Crystal record: Li4TaNbV2S8 (Imm2)

This crystal was built from Na2NbVS4 (P-6m2) by replacing Na by Li, then replacing 50% of the Nb by Ta in an ordered pattern.

How was it computed?
We optimised the atoms and lattice with plane-wave r2SCAN in VASP, keeping the symmetry. We then ran the hybrid HSE06 (VASP) on the result. For comparison we relaxed it with PBEsol (VASP).

Computing times, on virtual CPUs of a shared Intel Xeon server
Method | k-points | One run
r2SCAN (VASP) | 7×7×7 | 6.9 min on 8 CPUs
PBEsol (VASP) | 7×7×7 | 4.3 min on 4 CPUs
MS0 (VASP) | 7×7×7 | 9.9 min on 4 CPUs
HSE06 (VASP) | 4×4×4 | 54 min on 16 CPUs
One run is the wall time to compute the 16-atom cell from scratch, at fixed geometry with those k-points, plus any analysis of its bands, orbitals and charges, which differs between methods.

The formation energy's elemental references include the S8 molecule.

Where are the atoms?
The crystal is orthorhombic (Imm2). Its primitive cell in extended XYZ format, in Å:
16
Lattice="-3.3078 0 0 0 5.7278 0 1.6539 -2.8639 -12.7432" pbc="T T T"
Li -1.654 2.87 -9.498
Li 0 0.001 -9.5
Li -1.654 2.865 -3.243
Li 0 0.006 -3.245
S -1.654 -0.961 -11.152
S 0 1.916 -11.16
S -1.654 4.78 -1.584
S 0 1.903 -1.592
S 0 3.816 -7.82
S -1.654 0.952 -7.822
S 0 3.816 -4.922
S -1.654 0.952 -4.923
V -1.654 2.861 -6.371
V 0 -0.003 -6.372
Ta 0 0.008 0
Nb -1.654 2.856 0

What does the calculation predict?
Band gap (eV): r2SCAN gives 0.22, HSE06 gives 0.36, PBEsol gives 0.30
Formation energy (eV/atom): r2SCAN gives −1.410, PBEsol gives −1.323
Volume per atom (Å³): r2SCAN gives 15.09, PBEsol gives 14.66
Harmonic-mean electron mass (m_e): PBEsol gives 0.874

mBJ in the program VASP has no result, as it failed a test of convergence.

What is known of its stability?
At 0 K, the machine-learned potential MACE-MPA-0 finds no imaginary vibration in a supercell of 32 atoms.